Relaxed structures: Zr3NbTi4Si8

Biaxial strain was applied to Zr3NbTi4Si8 in the (010) plane. Positive strain is tensile. Indices refer to the conventional cell of the ordered crystal (Pmm2). The atoms and the rest of the lattice relaxed, so that the only stress is the imposed one.

Zr3NbTi4Si8 (Pmm2), +0.8% biaxial strain in the (010) plane, relaxed in PBE (VASP):
{"group": "Pmm2", "cell": {"a": 3.769, "b": 7.581, "c": 9.082}, "sites": [["Nb", "1b", 0, 0.5, 0.5335], ["Si", "2g", 0, 0.2567, 0.7768], ["Si", "2g", 0, 0.2653, 0.2718], ["Si", "2h", 0.5, 0.2579, 0.5304], ["Si", "2h", 0.5, 0.263, 0.0217], ["Ti", "1b", 0, 0.5, 0.024], ["Ti", "1c", 0.5, 0, 0.7734], ["Ti", "1d", 0.5, 0.5, 0.2782], ["Ti", "1d", 0.5, 0.5, 0.7798], ["Zr", "1a", 0, 0, 0.0139], ["Zr", "1a", 0, 0, 0.5304], ["Zr", "1c", 0.5, 0, 0.2712]]}

Zr3NbTi4Si8 (Pmm2), +1.6% biaxial strain in the (010) plane, relaxed in PBE (VASP):
{"group": "Pmm2", "cell": {"a": 3.799, "b": 7.52, "c": 9.154}, "sites": [["Nb", "1b", 0, 0.5, 0.536], ["Si", "2g", 0, 0.2563, 0.775], ["Si", "2g", 0, 0.2653, 0.2726], ["Si", "2h", 0.5, 0.2579, 0.5314], ["Si", "2h", 0.5, 0.2631, 0.0224], ["Ti", "1b", 0, 0.5, 0.0265], ["Ti", "1c", 0.5, 0, 0.7708], ["Ti", "1d", 0.5, 0.5, 0.2809], ["Ti", "1d", 0.5, 0.5, 0.7825], ["Zr", "1a", 0, 0, 0.0112], ["Zr", "1a", 0, 0, 0.5271], ["Zr", "1c", 0.5, 0, 0.2684]]}

Zr3NbTi4Si8 (Pmm2), +2.4% biaxial strain in the (010) plane, relaxed in PBE (VASP):
{"group": "Pmm2", "cell": {"a": 3.828, "b": 7.442, "c": 9.226}, "sites": [["Nb", "1b", 0, 0.5, 0.5412], ["Si", "2g", 0, 0.2551, 0.7698], ["Si", "2g", 0, 0.2653, 0.2721], ["Si", "2h", 0.5, 0.2581, 0.5369], ["Si", "2h", 0.5, 0.2636, 0.0261], ["Ti", "1b", 0, 0.5, 0.0321], ["Ti", "1c", 0.5, 0, 0.763], ["Ti", "1d", 0.5, 0.5, 0.2877], ["Ti", "1d", 0.5, 0.5, 0.7897], ["Zr", "1a", 0, 0, 0.0036], ["Zr", "1a", 0, 0, 0.5181], ["Zr", "1c", 0.5, 0, 0.2608]]}

Zr3NbTi4Si8 (Pmm2), +2.4% biaxial strain in the (010) plane, other dimensions held, relaxed in PBE (VASP):
{"group": "Pmm2", "cell": {"a": 3.828, "b": 7.641, "c": 9.226}, "sites": [["Nb", "1b", 0, 0.5, 0.5373], ["Si", "2g", 0, 0.2562, 0.7745], ["Si", "2g", 0, 0.2651, 0.2726], ["Si", "2h", 0.5, 0.2582, 0.5307], ["Si", "2h", 0.5, 0.2628, 0.022], ["Ti", "1b", 0, 0.5, 0.0271], ["Ti", "1c", 0.5, 0, 0.7705], ["Ti", "1d", 0.5, 0.5, 0.2818], ["Ti", "1d", 0.5, 0.5, 0.783], ["Zr", "1a", 0, 0, 0.0107], ["Zr", "1a", 0, 0, 0.5275], ["Zr", "1c", 0.5, 0, 0.2684]]}
